CdCr3O7 (R-3)

The starting structure is that of ZnMn3O7 (R-3), with Mn replaced by Cr, and Zn replaced by Cd.

Method
VASP relaxed the atoms and the lattice in PBE+U, with PBE PAW potentials (O, Cr_pv, Cd), a 520 eV cutoff, Gaussian smearing of 0.05 eV, U = 3.7 eV on Cr d and 4×4×4 k-points along the computed cell's own vectors. r2SCAN was run once at that geometry, with no U, from the same starting spins. Its potential for Cr has the 3p shell in the core. The spins are collinear and spin–orbit coupling is left out, so no moment has an orbital part. An atom's moment is the part within a sphere round it, so the atoms' moments needn't add up to the cell's. In a test, such moments on V to Ni lay typically 0.2 to 0.4 μB from measured ordered moments. In a test, a search of spin orders like the one below ended with antiparallel spins for three in four known antiferromagnets, and with parallel ones for seven in eight ferromagnets.

Computing times, on virtual CPUs of a shared Intel Xeon server
Method | k-points | Work | Runs | Total CPU time
PBE+U (VASP) | 4×4×4 | 1 cell of 22 atoms, relaxed | 6 | 4 h
r2SCAN (VASP) | 4×4×4 | 1 cell of 22 atoms, fixed geometry | 1 | 40 min
A total includes any relaxation, mostly from another method's geometry, and further runs for band edges, spin states, other properties or references, whose cells and meshes can differ.

The PBE+U formation energy is against the pure elements, each relaxed by the same method but with no U on Cr. It includes the fitted corrections of Wang et al. (2021) that the Materials Project uses: −0.687 eV for each O and −1.999 eV for each Cr. In a test on known compounds, such values lay typically 0.05 eV per atom from measured enthalpies, and over 0.18 in one case of ten. It doesn't show whether the crystal is stable against other compounds.

Structure
The crystal is trigonal (R-3). Its 22-atom cell in POSCAR format:
CdCr3O7
1.0
3.8949 2.2487 5.3115
-3.8949 2.2487 5.3115
0 -4.4974 5.3115
O Cr Cd
14 6 2
Direct
0.5554 0.8443 0.4149
0.4149 0.5554 0.8443
0.8443 0.4149 0.5554
0.4446 0.1557 0.5851
0.5851 0.4446 0.1557
0.1557 0.5851 0.4446
0.1405 0.9958 0.6676
0.6676 0.1405 0.9958
0.9958 0.6676 0.1405
0.8595 0.0042 0.3324
0.3324 0.8595 0.0042
0.0042 0.3324 0.8595
0.276 0.276 0.276
0.724 0.724 0.724
0.5852 0.1383 0.2961
0.2961 0.5852 0.1383
0.1383 0.2961 0.5852
0.4148 0.8617 0.7039
0.7039 0.4148 0.8617
0.8617 0.7039 0.4148
0.8592 0.8592 0.8592
0.1408 0.1408 0.1408

Spin moments in μB, in the same order of atoms:
PBE+U: −0.08 −0.08 −0.08 −0.08 −0.08 −0.08 −0.14 −0.14 −0.14 −0.14 −0.14 −0.14 −0.06 −0.06 2.24 2.24 2.24 2.24 2.24 2.24 0.00 0.00
r2SCAN: −0.10 −0.10 −0.10 −0.10 −0.10 −0.10 −0.15 −0.15 −0.15 −0.15 −0.15 −0.15 −0.04 −0.04 2.25 2.25 2.25 2.25 2.25 2.25 0.01 0.01

Results
Property | Method and value
Net spin moment of the 22-atom cell | PBE+U gives 12.00 μB, r2SCAN gives 12.00 μB
Formation energy | PBE+U gives −1.873 eV/atom
Volume | PBE+U gives 12.69 Å³ per atom

In PBE+U the state given has parallel spins, and a gap at the computed k-points. Its spins started with sizes of 4 μB on Cr. The crystal was first relaxed from a start with parallel spins, and two other patterns of signs were then tried at that geometry. The first state is the one given. The nearest other had antiparallel spins that cancel, and lay 30 meV per atom of Cr above it. An order that wasn't tried may lie lower. The relaxation kept the symmetry of the atoms and their starting spins. Any distortions of under 0.02 Å were then averaged out.